Crystal record: ReMo3O12 (Pm)

This crystal was modelled from WMo3O12 (Pm; itself made from MoO3 by substitution) by replacing W by Re.

Method
rev-vdW-DF2: plane-wave DFT (VASP), gave the structure

Computing times, on virtual CPUs of a shared server
Method | k-points | One run
rev-vdW-DF2 (VASP) | 9×9×2 | 2.9 min on 8 CPUs
r2SCAN (VASP) | 9×9×2 | 3.3 min on 12 CPUs
One run is the wall time to compute the 16-atom cell from scratch, at fixed geometry with those k-points, plus any analysis of its bands, orbitals and charges, which differs between methods.

The density of states is a broadened average over interpolated bands, and can be 20% or more from the value at the Fermi level itself.

Structure
The crystal is monoclinic (Pm). Its primitive cell in POSCAR format:
ReMo3O12
1.0
3.7856 0 -0.0156
0 3.7525 0
-0.0924 0 14.1737
O Mo Re
12 3 1
Direct
0.4908 0.5 0.7246
0.5096 0 0.2796
0.9921 0 0.7797
0.009 0.5 0.2209
0.4948 0.5 0.4345
0.4996 0 0.5697
0.0028 0 0.0577
0.9976 0.5 0.9282
0.9917 0.5 0.5869
0.4971 0 0.9119
0.0063 0 0.4178
0.5036 0.5 0.0826
0.4705 0.5 0.6052
0.5339 0 0.3984
0.0042 0.5 0.1029
0.9965 0 0.8994

Properties
Property | rev-vdW-DF2
Formation energy (eV/atom) | −1.952
Volume per atom (Å³) | 12.58
Density of states within 0.4 eV of E_F (states/eV per atom) | 0.11

It has no band gap in rev-vdW-DF2, and the states at the Fermi level are mainly Mo d, Re d and O p.